Relaxed structures: Pb8S7Se

One point defect at a time was put into Pb8S7Se: Pb-on-S antisite (site 1 of 3); Se-on-S antisite (site 3 of 3); Pb interstitial. The perfect cell has 32 atoms. Its lattice was held, and the atoms relaxed.

Pb8S7Se (Cmmm), relaxed in PBEsol:
{"group": "Cmmm", "cell": {"a": 8.386, "b": 23.713, "c": 4.191}, "sites": [["Pb", "4f", 0.25, 0.25, 0.5], ["Pb", "4h", 0.2427, 0.5, 0.5], ["Pb", "4i", 0, 0.1271, 0], ["Pb", "4i", 0, 0.3747, 0], ["S", "2b", 0, 0.5, 0], ["S", "4i", 0, 0.2511, 0], ["S", "8q", 0.2499, 0.3746, 0.5], ["Se", "2a", 0, 0, 0]]}

A neutral Pb-on-S antisite (site 1 of 3) in Pb8S7Se (Cmmm), 32-atom cell, spin-polarized, relaxed in PBEsol:
{"group": "Cmmm", "cell": {"a": 8.386, "b": 23.713, "c": 8.382}, "sites": [["Pb", "2b", 0, 0.5, 0], ["Pb", "4i", 0, 0.1259, 0], ["Pb", "4i", 0, 0.3688, 0], ["Pb", "4j", 0, 0.1298, 0.5], ["Pb", "4j", 0, 0.3759, 0.5], ["Pb", "8m", 0.25, 0.25, 0.251], ["Pb", "8o", 0.249, 0, 0.2592], ["S", "2c", 0, 0.5, 0.5], ["S", "4i", 0, 0.2483, 0], ["S", "4j", 0, 0.2514, 0.5], ["S", "16r", 0.25, 0.1263, 0.2511], ["Se", "2a", 0, 0, 0], ["Se", "2d", 0, 0, 0.5]]}

A neutral Se-on-S antisite (site 3 of 3) in Pb8S7Se (Cmmm), 32-atom cell, relaxed in PBEsol:
32
Lattice="0 0 -8.3819 -8.3857 0 0 -4.1928 11.8563 0" pbc="T T T"
Pb -6.229 0.001 -6.284
Pb -2.157 0.001 -6.284
S -6.288 2.968 -6.284
S -2.098 2.968 -6.284
Pb -6.26 5.928 -6.257
Pb -2.126 5.928 -6.257
S -10.482 8.888 -6.284
S -6.29 8.888 -6.284
Se -8.386 0.005 -4.191
Pb -8.386 3.024 -4.191
Pb -4.193 2.951 -4.191
S -4.193 5.899 -4.191
S -8.386 5.955 -4.191
Pb -8.386 8.878 -4.191
Pb -4.193 8.86 -4.191
S -8.386 11.855 -4.191
Pb -6.229 0.001 -2.098
Pb -2.157 0.001 -2.098
S -6.288 2.968 -2.098
S -2.098 2.968 -2.098
Pb -6.26 5.928 -2.125
Pb -2.126 5.928 -2.125
S -10.482 8.888 -2.098
S -6.29 8.888 -2.098
S -4.193 0.032 0
Pb -8.386 2.956 0
Pb -4.193 2.982 0
S -4.193 5.9 0
Se -8.386 5.956 0
Pb -4.193 8.825 0
Pb -8.386 8.95 0
Se -4.193 11.823 0

A neutral Pb interstitial in Pb8S7Se (Cmmm), 32-atom cell, relaxed in PBEsol:
33
Lattice="0 0 -8.3819 -8.3857 0 0 -4.1928 11.8563 0" pbc="T T T"
Pb -8.384 2.835 -8.381
Pb -4.171 2.776 -8.372
S -8.358 11.63 -8.362
Se -4.226 11.667 -8.381
S -4.043 5.543 -8.333
S -8.532 5.617 -8.315
Pb -4.088 8.823 -8.301
Pb -8.473 8.869 -8.307
S -6.276 2.84 -6.366
S -10.49 8.821 -6.383
Pb -6.297 5.84 -6.286
Pb -2.102 5.839 -6.286
Pb -6.345 11.697 -6.269
Pb -10.427 11.837 -6.304
S -2.089 2.856 -6.19
S -6.301 8.838 -6.207
Pb -4.106 2.809 -4.265
Pb -8.49 2.854 -4.273
S -8.532 6.135 -4.256
Se -8.351 0.01 -4.192
S -4.22 0.047 -4.211
S -4.044 6.059 -4.243
Pb -4.194 8.841 -4.191
Pb -8.408 8.902 -4.201
Pb -6.303 4.905 -3.206
S -6.311 9.141 -2.389
S -2.082 2.946 -2.183
Pb -2.165 0.034 -2.095
Pb -2.094 5.838 -2.095
Pb -10.414 11.643 -2.096
S -10.494 8.731 -2.008
S -6.265 2.535 -1.802
Pb -6.276 6.772 -0.984
